Relaxed structures: KAgO

In KAgO, one Ag atom in 12 was replaced by Mn or Co. All runs used one cell of 36 atoms, in which the atoms and the lattice relaxed.

Mn substituting for Ag in KAgO (I4/mmm), 1 in 12, spin-polarized, relaxed in PBEsol:
{"group": "Fmm2", "cell": {"a": 13.724, "b": 16.357, "c": 13.822}, "sites": [["Ag", "4a", 0, 0, 0.6564], ["Ag", "8c", 0, 0.164, 0.8514], ["Ag", "8c", 0, 0.1659, 0.1481], ["Ag", "8d", 0.1382, 0, 0.5022], ["Ag", "16e", 0.1492, 0.1665, 0.9996], ["K", "8d", 0.1591, 0, 0.156], ["K", "8d", 0.1662, 0, 0.8412], ["K", "16e", 0.1587, 0.1667, 0.6593], ["K", "16e", 0.1588, 0.1685, 0.3387], ["Mn", "4a", 0, 0, 0.355], ["O", "8d", 0.1337, 0, 0.3518], ["O", "8d", 0.1486, 0, 0.6504], ["O", "16e", 0.1485, 0.1652, 0.8523], ["O", "16e", 0.1487, 0.1668, 0.1467]]}

Co substituting for Ag in KAgO (I4/mmm), 1 in 12, spin-polarized, relaxed in PBEsol:
{"group": "Fmm2", "cell": {"a": 13.607, "b": 16.344, "c": 13.831}, "sites": [["Ag", "4a", 0, 0, 0.6603], ["Ag", "8c", 0, 0.1626, 0.8513], ["Ag", "8c", 0, 0.1673, 0.1459], ["Ag", "8d", 0.1308, 0, 0.5026], ["Ag", "16e", 0.1507, 0.1667, 0.999], ["Co", "4a", 0, 0, 0.358], ["K", "8d", 0.1562, 0, 0.1567], ["K", "8d", 0.1686, 0, 0.8417], ["K", "16e", 0.1546, 0.1679, 0.3389], ["K", "16e", 0.1586, 0.1664, 0.6596], ["O", "8d", 0.1284, 0, 0.3507], ["O", "8d", 0.1496, 0, 0.6507], ["O", "16e", 0.1493, 0.167, 0.1461], ["O", "16e", 0.1498, 0.1647, 0.852]]}
